Relaxed structures from a DFT study of Sc on In's site in InP (F-43m); neutral

They can include metastable forms, forms that only their symmetry keeps from distorting, and reference structures, such as a clean host or a free molecule. Many lattices were held, and may come from another functional.

A supercell with the defect (31 In, 32 P and 1 Sc atoms), relaxed in r2SCAN:
64
Lattice="0 11.8937 0 -11.8937 0 0 0 0 11.8937" pbc="T T T"
Sc 0 -0.001 0
In -8.918 2.973 0.007
In -5.947 5.944 0
In 0 5.944 0.001
In -2.974 8.917 0.007
In -5.947 11.891 0.001
P -10.415 1.477 1.479
P -4.458 1.484 1.486
P -7.431 4.46 1.489
P -1.486 4.456 1.487
P -10.408 7.434 1.486
P -4.462 7.429 1.489
P -7.436 10.405 1.487
P -1.478 10.414 1.479
In -8.918 0.005 2.975
In -11.887 2.973 2.975
In -5.944 2.97 2.973
In -8.922 5.947 2.972
In -2.972 5.942 2.973
In -5.95 8.919 2.973
In -0.007 8.917 2.975
In -2.975 11.886 2.976
P -7.431 1.486 4.463
P -1.485 1.484 4.459
P -10.405 4.46 4.462
P -4.46 4.457 4.46
P -7.433 7.431 4.461
P -1.488 7.43 4.463
P -10.407 10.406 4.458
P -4.462 10.403 4.462
In -8.921 2.97 5.95
In -2.972 2.969 5.945
In -5.946 5.943 5.948
In 0 5.944 5.947
In -8.922 8.919 5.944
In -5.947 11.89 5.947
In 0 11.89 5.947
In -2.972 8.919 5.95
P -10.408 1.484 7.436
P -4.462 1.486 7.431
P -7.434 4.457 7.434
P -1.488 4.46 7.432
P -10.405 7.429 7.432
P -4.46 7.431 7.434
P -7.431 10.403 7.432
P -1.486 10.405 7.437
In -2.975 0.005 8.919
In -5.949 2.969 8.922
In -0.006 2.973 8.919
In -8.921 5.942 8.922
In -2.971 5.947 8.923
In -11.887 8.917 8.92
In -5.944 8.919 8.922
In -8.918 11.886 8.919
P -7.435 1.484 10.409
P -1.479 1.477 10.415
P -10.407 4.456 10.408
P -4.462 4.46 10.405
P -7.431 7.43 10.406
P -1.485 7.434 10.409
P -10.415 10.414 10.415
P -4.457 10.406 10.408
In -2.975 2.973 11.887
In -8.919 8.917 11.887

A supercell with the defect (107 In, 108 P and 1 Sc atoms), relaxed in r2SCAN:
216
Lattice="0 17.8406 0 -17.8406 0 0 0 0 17.8406" pbc="T T T"
In -11.895 0 0
In -5.946 0 0
In -14.866 2.975 0.008
In -8.92 2.974 0
In -11.892 5.949 -0.002
In -5.949 5.949 0.002
In 0 5.945 0
In -14.867 8.921 0
In -8.92 8.92 0
In -2.974 8.92 0
In -11.892 11.892 0.002
In -5.948 11.892 -0.001
In 0 11.895 0
In -8.921 14.867 0
In -2.974 14.867 0.008
P -16.361 1.479 1.481
P -10.407 1.487 1.486
P -4.457 1.486 1.486
P -13.378 4.464 1.487
P -7.433 4.46 1.487
P -1.486 4.458 1.486
P -16.355 7.434 1.486
P -10.406 7.434 1.487
P -4.46 7.433 1.487
P -13.381 10.407 1.487
P -7.434 10.407 1.487
P -1.487 10.408 1.486
P -16.354 13.382 1.487
P -10.407 13.381 1.487
P -4.463 13.378 1.487
P -13.383 16.354 1.487
P -7.434 16.355 1.486
P -1.475 16.365 1.476
In -14.865 0.006 2.976
In -8.921 0 2.973
In -17.834 2.975 2.976
In -11.894 2.973 2.973
In -5.945 2.972 2.972
In -14.868 5.949 2.972
In -8.92 5.947 2.974
In -2.972 5.945 2.972
In -11.894 8.92 2.974
In -5.947 8.92 2.974
In -0.001 8.921 2.974
In -14.868 11.895 2.973
In -8.92 11.894 2.974
In -2.974 11.894 2.973
In -11.895 14.868 2.973
In -5.949 14.868 2.973
In -0.007 14.866 2.974
In -2.974 17.833 2.974
P -13.377 1.487 4.463
P -7.434 1.487 4.459
P -1.487 1.486 4.458
P -16.353 4.464 4.463
P -10.407 4.46 4.46
P -4.46 4.46 4.46
P -13.381 7.434 4.46
P -7.434 7.434 4.46
P -1.487 7.434 4.46
P -16.354 10.407 4.46
P -10.407 10.407 4.46
P -4.46 10.407 4.46
P -13.381 13.381 4.46
P -7.434 13.381 4.46
P -1.487 13.378 4.463
P -16.355 16.354 4.458
P -10.407 16.354 4.46
P -4.463 16.353 4.462
In -11.892 -0.001 5.949
In -5.948 0.002 5.948
In 0 0 5.945
In -14.868 2.973 5.948
In -8.92 2.974 5.946
In -2.972 2.972 5.945
In -11.894 5.947 5.947
In -5.946 5.946 5.946
In -0.002 5.949 5.949
In -14.867 8.921 5.947
In -8.92 8.92 5.947
In -2.974 8.92 5.947
In -11.894 11.894 5.947
In -5.947 11.894 5.947
In 0.001 11.892 5.948
In -14.868 14.868 5.946
In -8.92 14.867 5.947
In -2.973 14.868 5.947
P -16.354 1.487 7.433
P -10.407 1.488 7.434
P -4.46 1.487 7.434
P -13.38 4.46 7.434
P -7.434 4.461 7.433
P -1.487 4.46 7.433
P -16.353 7.434 7.434
P -10.407 7.434 7.434
P -4.46 7.434 7.433
P -13.38 10.407 7.434
P -7.434 10.407 7.433
P -1.487 10.407 7.434
P -16.354 13.381 7.434
P -10.407 13.38 7.433
P -4.46 13.381 7.433
P -13.381 16.354 7.433
P -7.434 16.354 7.434
P -1.487 16.354 7.433
In -14.867 0 8.92
In -8.92 0 8.92
In -2.974 0 8.92
In -11.894 2.974 8.921
In -5.947 2.974 8.92
In 0 2.974 8.92
In -14.867 5.946 8.921
In -8.92 5.947 8.92
In -2.974 5.947 8.92
In -11.894 8.92 8.921
In -5.947 8.92 8.92
In 0 8.921 8.92
In -14.867 11.894 8.92
In -8.92 11.894 8.92
In -2.974 11.894 8.92
In -11.894 14.867 8.92
In -5.947 14.867 8.921
In -0.001 14.867 8.92
P -13.381 1.488 10.407
P -7.434 1.487 10.407
P -1.486 1.486 10.407
P -16.353 4.459 10.407
P -10.407 4.46 10.407
P -4.46 4.46 10.407
P -13.38 7.433 10.407
P -7.434 7.434 10.407
P -1.487 7.434 10.406
P -16.353 10.407 10.407
P -10.407 10.407 10.407
P -4.46 10.407 10.407
P -13.38 13.381 10.407
P -7.433 13.38 10.407
P -1.487 13.381 10.407
P -16.355 16.355 10.406
P -10.406 16.354 10.406
P -4.459 16.353 10.407
In -11.892 0.002 11.892
In 0 0 11.895
In -14.869 2.971 11.897
In -8.921 2.974 11.894
In -2.973 2.973 11.893
In -11.895 5.946 11.895
In -5.947 5.947 11.894
In 0.002 5.949 11.892
In -14.867 8.92 11.894
In -8.921 8.92 11.894
In -2.974 8.921 11.894
In -11.894 11.894 11.894
In -5.946 11.894 11.894
In -0.002 11.892 11.892
In -14.868 14.868 11.892
In -8.92 14.867 11.894
In -2.972 14.868 11.897
In -5.949 17.839 11.892
P -16.355 1.485 13.384
P -10.407 1.488 13.381
P -4.463 1.487 13.377
P -13.381 4.459 13.381
P -7.433 4.46 13.38
P -1.487 4.464 13.377
P -16.353 7.433 13.381
P -10.407 7.433 13.38
P -4.46 7.434 13.381
P -13.38 10.407 13.38
P -7.434 10.407 13.38
P -1.487 10.407 13.381
P -16.353 13.378 13.377
P -10.407 13.381 13.38
P -4.46 13.381 13.381
P -13.377 16.353 13.377
P -7.434 16.353 13.381
P -1.486 16.355 13.383
In -8.92 0 14.867
In -2.976 0.006 14.865
In -11.897 2.971 14.869
In -5.947 2.973 14.867
In -0.008 2.975 14.865
In -14.869 5.944 14.869
In -8.921 5.946 14.867
In -2.972 5.948 14.868
In -11.894 8.92 14.867
In -5.947 8.921 14.867
In 0 8.921 14.867
In -14.867 11.893 14.867
In -8.92 11.894 14.867
In -2.973 11.895 14.869
In -17.834 14.865 14.866
In -11.892 14.868 14.868
In -5.945 14.868 14.869
In -14.865 17.832 14.865
P -13.384 1.485 16.355
P -7.433 1.487 16.354
P -1.481 1.479 16.361
P -16.355 4.457 16.355
P -10.408 4.459 16.353
P -4.463 4.463 16.353
P -13.381 7.433 16.353
P -7.434 7.434 16.353
P -1.486 7.434 16.355
P -16.354 10.408 16.354
P -10.407 10.406 16.353
P -4.46 10.407 16.353
P -13.377 13.377 16.353
P -7.434 13.381 16.353
P -1.487 13.383 16.355
P -16.361 16.359 16.362
P -10.407 16.355 16.354
P -4.458 16.354 16.355
Sc -17.837 0.004 17.837
In -2.976 2.975 17.834
In -14.865 14.864 17.835

A supercell with the defect (31 In, 32 P and 1 Sc atoms), relaxed in HSE06 with r2SCAN's correction to the forces for the k-mesh:
64
Lattice="0 11.8446 0 -11.8446 0 0 0 0 11.8446" pbc="T T T"
In -8.881 2.964 0.006
In -5.923 5.921 0.001
In -0.001 5.921 0.001
In -2.966 8.879 0.006
In -5.923 11.843 0.001
Sc -0.003 11.843 0.002
P -10.366 1.479 1.476
P -4.439 1.481 1.479
P -7.4 4.445 1.481
P -1.479 4.441 1.479
P -10.364 7.406 1.479
P -4.444 7.401 1.481
P -7.404 10.365 1.48
P -1.48 10.367 1.479
In -8.881 0.006 2.965
In -11.839 2.963 2.965
In -5.921 2.959 2.961
In -8.885 5.924 2.96
In -2.961 5.919 2.961
In -5.925 8.883 2.961
In -0.007 8.88 2.965
In -2.966 11.839 2.966
P -7.399 1.483 4.444
P -1.479 1.481 4.439
P -10.361 4.446 4.443
P -4.441 4.442 4.441
P -7.402 7.403 4.441
P -1.481 7.401 4.444
P -10.364 10.366 4.438
P -4.443 10.363 4.443
In -8.885 2.96 5.925
In -2.961 2.959 5.921
In -5.923 5.92 5.924
In -0.001 5.921 5.923
In -8.885 8.884 5.921
In -2.961 8.883 5.925
In -5.923 11.843 5.923
In -0.001 11.843 5.923
P -10.364 1.481 7.403
P -4.444 1.483 7.399
P -7.402 4.442 7.402
P -1.481 4.445 7.399
P -10.362 7.402 7.399
P -4.441 7.404 7.402
P -7.4 10.364 7.4
P -1.479 10.365 7.404
In -2.965 0.006 8.881
In -5.925 2.959 8.885
In -0.006 2.964 8.881
In -8.885 5.921 8.885
In -2.96 5.924 8.885
In -11.839 8.88 8.882
In -5.921 8.884 8.885
In -8.881 11.84 8.881
P -7.403 1.481 10.364
P -1.476 1.48 10.365
P -10.363 4.442 10.363
P -4.443 4.446 10.361
P -7.399 7.402 10.362
P -1.479 7.406 10.364
P -10.366 10.37 10.366
P -4.439 10.366 10.364
In -2.965 2.964 11.839
In -8.882 8.88 11.84

A supercell with the defect (31 In, 32 P and 1 Sc atoms), relaxed in PBEsol with r2SCAN's correction to the forces for the k-mesh:
64
Lattice="0 11.8636 0 -11.8636 0 0 0 0 11.8636" pbc="T T T"
In -5.932 0 0
In -8.9 2.965 0.011
In -5.931 5.932 0
In 0 5.931 -0.001
In -2.965 8.899 0.009
P -10.394 1.47 1.471
P -4.446 1.484 1.482
P -1.481 4.449 1.481
P -7.411 4.453 1.482
P -10.382 7.418 1.481
P -4.448 7.416 1.483
P -7.415 10.383 1.481
P -1.464 10.401 1.464
In -8.898 0.005 2.967
In -11.859 2.966 2.967
In -5.931 2.965 2.966
In -8.9 5.933 2.965
In -2.965 5.93 2.966
In -5.934 8.898 2.966
In -0.009 8.899 2.965
In -2.966 11.857 2.966
P -7.413 1.486 4.45
P -1.482 1.484 4.446
P -10.378 4.451 4.449
P -4.448 4.45 4.448
P -7.414 7.416 4.448
P -1.482 7.415 4.449
P -10.381 10.382 4.445
P -4.448 10.381 4.448
In -5.932 0 5.932
In -0.001 -0.001 5.931
In -8.901 2.962 5.937
In -2.966 2.965 5.931
In -5.933 5.93 5.933
In 0.001 5.932 5.932
In -8.899 8.898 5.931
In -2.966 8.898 5.935
P -10.382 1.482 7.418
P -4.449 1.486 7.413
P -7.414 4.449 7.414
P -1.483 4.453 7.411
P -10.378 7.415 7.413
P -4.448 7.415 7.413
P -7.412 10.381 7.412
P -1.481 10.382 7.415
In -2.967 0.004 8.898
In -5.937 2.962 8.901
In -0.011 2.964 8.899
In -8.9 5.928 8.901
In -2.966 5.933 8.9
In -11.859 8.897 8.899
In -5.931 8.898 8.9
In -8.9 11.853 8.899
P -7.418 1.482 10.382
P -1.471 1.47 10.394
P -10.381 4.446 10.381
P -4.45 4.451 10.378
P -7.413 7.415 10.379
P -1.482 7.418 10.381
P -10.394 10.393 10.394
P -4.446 10.382 10.38
Sc -11.861 0.004 11.861
In -2.967 2.966 11.859
In -8.899 8.897 11.86
